Relaxed structures: BaLaCuO4

In BaLaCuO4, every Cu atom was replaced by Ag or Au. Each began in the structure of BaLaCuO4, and the atoms and the lattice relaxed within its symmetry.

BaLaCuO4 (I4mm), relaxed in r2SCAN+D4 (our DFT code):
{"group": "I4mm", "cell": {"a": 3.899, "c": 12.809}, "sites": [["Ba", "2a", 0, 0, 0.9997], ["Cu", "2a", 0, 0, 0.3557], ["La", "2a", 0, 0, 0.7198], ["O", "2a", 0, 0, 0.1995], ["O", "2a", 0, 0, 0.5332], ["O", "4b", 0, 0.5, 0.3464]]}

BaLaCuO4 (I4mm), relaxed in OFR2 (VASP):
{"group": "I4mm", "cell": {"a": 3.894, "c": 12.69}, "sites": [["Ba", "2a", 0, 0, 0.9995], ["Cu", "2a", 0, 0, 0.3566], ["La", "2a", 0, 0, 0.7197], ["O", "2a", 0, 0, 0.199], ["O", "2a", 0, 0, 0.5332], ["O", "4b", 0, 0.5, 0.3463]]}

BaLaCuO4 (I4mm), relaxed in HSE06 (our DFT code) (doubtful: it relaxed to a cell whose proportions differ from the given one's by over 8%):
{"group": "I4mm", "cell": {"a": 3.793, "c": 13.704}, "sites": [["Ba", "2a", 0, 0, 0.0019], ["Cu", "2a", 0, 0, 0.3498], ["La", "2a", 0, 0, 0.7167], ["O", "2a", 0, 0, 0.1943], ["O", "2a", 0, 0, 0.5484], ["O", "4b", 0, 0.5, 0.3447]]}

BaLaCuO4 (I4mm), relaxed in WC (SIESTA):
{"group": "I4mm", "cell": {"a": 3.896, "c": 12.708}, "sites": [["Ba", "2a", 0, 0, 0.9994], ["Cu", "2a", 0, 0, 0.3577], ["La", "2a", 0, 0, 0.7202], ["O", "2a", 0, 0, 0.1993], ["O", "2a", 0, 0, 0.5318], ["O", "4b", 0, 0.5, 0.3461]]}

BaLaAgO4 (I4mm), unstable to distortion according to a learned potential, relaxed in PBEsol (our DFT code):
{"group": "I4mm", "cell": {"a": 4.085, "c": 12.719}, "sites": [["Ag", "2a", 0, 0, 0.3592], ["Ba", "2a", 0, 0, 0.9999], ["La", "2a", 0, 0, 0.7199], ["O", "2a", 0, 0, 0.1909], ["O", "2a", 0, 0, 0.542], ["O", "4b", 0, 0.5, 0.3444]]}

BaLaAgO4 (I4mm), unstable to distortion according to a learned potential, relaxed in r2SCAN+D4 (our DFT code):
{"group": "I4mm", "cell": {"a": 4.09, "c": 12.898}, "sites": [["Ag", "2a", 0, 0, 0.3586], ["Ba", "2a", 0, 0, 0.0001], ["La", "2a", 0, 0, 0.7191], ["O", "2a", 0, 0, 0.1908], ["O", "2a", 0, 0, 0.5428], ["O", "4b", 0, 0.5, 0.3446]]}

BaLaAgO4 (I4mm), unstable to distortion according to a learned potential, relaxed in OFR2 (VASP):
{"group": "I4mm", "cell": {"a": 4.083, "c": 12.765}, "sites": [["Ag", "2a", 0, 0, 0.3592], ["Ba", "2a", 0, 0, 0.9999], ["La", "2a", 0, 0, 0.7196], ["O", "2a", 0, 0, 0.1908], ["O", "2a", 0, 0, 0.5425], ["O", "4b", 0, 0.5, 0.3444]]}

BaLaAgO4 (I4mm), unstable to distortion according to a learned potential, relaxed in HSE06 (our DFT code):
{"group": "I4mm", "cell": {"a": 4.015, "c": 13.39}, "sites": [["Ag", "2a", 0, 0, 0.3572], ["Ba", "2a", 0, 0, 0.0032], ["La", "2a", 0, 0, 0.7165], ["O", "2a", 0, 0, 0.1882], ["O", "2a", 0, 0, 0.5485], ["O", "4b", 0, 0.5, 0.3435]]}

BaLaAgO4 (I4mm), unstable to distortion according to a learned potential, relaxed in WC (SIESTA):
{"group": "I4mm", "cell": {"a": 4.092, "c": 12.816}, "sites": [["Ag", "2a", 0, 0, 0.3603], ["Ba", "2a", 0, 0, 0.9997], ["La", "2a", 0, 0, 0.7201], ["O", "2a", 0, 0, 0.1916], ["O", "2a", 0, 0, 0.5414], ["O", "4b", 0, 0.5, 0.3438]]}

BaLaAuO4 (I4mm), unstable to distortion according to a learned potential, relaxed in PBEsol (our DFT code):
{"group": "I4mm", "cell": {"a": 3.849, "c": 14.862}, "sites": [["Au", "2a", 0, 0, 0.363], ["Ba", "2a", 0, 0, 0.0178], ["La", "2a", 0, 0, 0.7109], ["O", "2a", 0, 0, 0.1831], ["O", "2a", 0, 0, 0.5594], ["O", "4b", 0, 0.5, 0.3333]]}

BaLaAuO4 (I4mm), unstable to distortion according to a learned potential, relaxed in r2SCAN+D4 (our DFT code):
{"group": "I4mm", "cell": {"a": 3.855, "c": 15.034}, "sites": [["Au", "2a", 0, 0, 0.3628], ["Ba", "2a", 0, 0, 0.0173], ["La", "2a", 0, 0, 0.7097], ["O", "2a", 0, 0, 0.1829], ["O", "2a", 0, 0, 0.5596], ["O", "4b", 0, 0.5, 0.3342]]}

BaLaAuO4 (I4mm), unstable to distortion according to a learned potential, relaxed in OFR2 (VASP):
{"group": "I4mm", "cell": {"a": 3.875, "c": 14.694}, "sites": [["Au", "2a", 0, 0, 0.3638], ["Ba", "2a", 0, 0, 0.016], ["La", "2a", 0, 0, 0.7113], ["O", "2a", 0, 0, 0.1833], ["O", "2a", 0, 0, 0.5587], ["O", "4b", 0, 0.5, 0.3338]]}

BaLaAuO4 (I4mm), unstable to distortion according to a learned potential, relaxed in HSE06 (our DFT code):
{"group": "I4mm", "cell": {"a": 3.82, "c": 15.527}, "sites": [["Au", "2a", 0, 0, 0.3587], ["Ba", "2a", 0, 0, 0.0238], ["La", "2a", 0, 0, 0.7089], ["O", "2a", 0, 0, 0.1829], ["O", "2a", 0, 0, 0.563], ["O", "4b", 0, 0.5, 0.3317]]}

BaLaAuO4 (I4mm), held on the lattice of BaLaCuO4, relaxed in r2SCAN (our DFT code):
{"group": "I4mm", "cell": {"a": 3.909, "c": 12.846}, "sites": [["Au", "2a", 0, 0, 0.3633], ["Ba", "2a", 0, 0, 0.0014], ["La", "2a", 0, 0, 0.7159], ["O", "2a", 0, 0, 0.1857], ["O", "2a", 0, 0, 0.5469], ["O", "4b", 0, 0.5, 0.3438]]}

BaLaAuO4 (I4mm), held on the lattice of BaLaCuO4, relaxed in PBEsol (our DFT code):
{"group": "I4mm", "cell": {"a": 3.893, "c": 12.632}, "sites": [["Au", "2a", 0, 0, 0.3636], ["Ba", "2a", 0, 0, 0.0006], ["La", "2a", 0, 0, 0.7169], ["O", "2a", 0, 0, 0.1862], ["O", "2a", 0, 0, 0.5459], ["O", "4b", 0, 0.5, 0.3437]]}

BaLaAuO4 (I4mm), held on the lattice of BaLaCuO4, relaxed in r2SCAN+D4 (our DFT code):
{"group": "I4mm", "cell": {"a": 3.899, "c": 12.81}, "sites": [["Au", "2a", 0, 0, 0.3635], ["Ba", "2a", 0, 0, 0.0013], ["La", "2a", 0, 0, 0.7159], ["O", "2a", 0, 0, 0.1855], ["O", "2a", 0, 0, 0.5469], ["O", "4b", 0, 0.5, 0.3438]]}

BaLaAuO4 (I4mm), held on the lattice of BaLaCuO4, relaxed in OFR2 (VASP):
{"group": "I4mm", "cell": {"a": 3.893, "c": 12.689}, "sites": [["Au", "2a", 0, 0, 0.3643], ["Ba", "2a", 0, 0, 0.0011], ["La", "2a", 0, 0, 0.7166], ["O", "2a", 0, 0, 0.186], ["O", "2a", 0, 0, 0.5465], ["O", "4b", 0, 0.5, 0.3431]]}

BaLaAuO4 (I4mm), held on the lattice of BaLaCuO4, relaxed in HSE06 (our DFT code) (doubtful: it relaxed to a cell whose proportions differ from the given one's by over 8%):
{"group": "I4mm", "cell": {"a": 3.793, "c": 13.708}, "sites": [["Au", "2a", 0, 0, 0.3674], ["Ba", "2a", 0, 0, 0.0087], ["La", "2a", 0, 0, 0.7109], ["O", "2a", 0, 0, 0.1822], ["O", "2a", 0, 0, 0.5518], ["O", "4b", 0, 0.5, 0.3398]]}

BaLaAuO4 (I4mm), held on the lattice of BaLaCuO4, relaxed in WC (SIESTA):
{"group": "I4mm", "cell": {"a": 3.897, "c": 12.709}, "sites": [["Au", "2a", 0, 0, 0.3652], ["Ba", "2a", 0, 0, 0.0011], ["La", "2a", 0, 0, 0.7173], ["O", "2a", 0, 0, 0.1875], ["O", "2a", 0, 0, 0.5452], ["O", "4b", 0, 0.5, 0.3422]]}
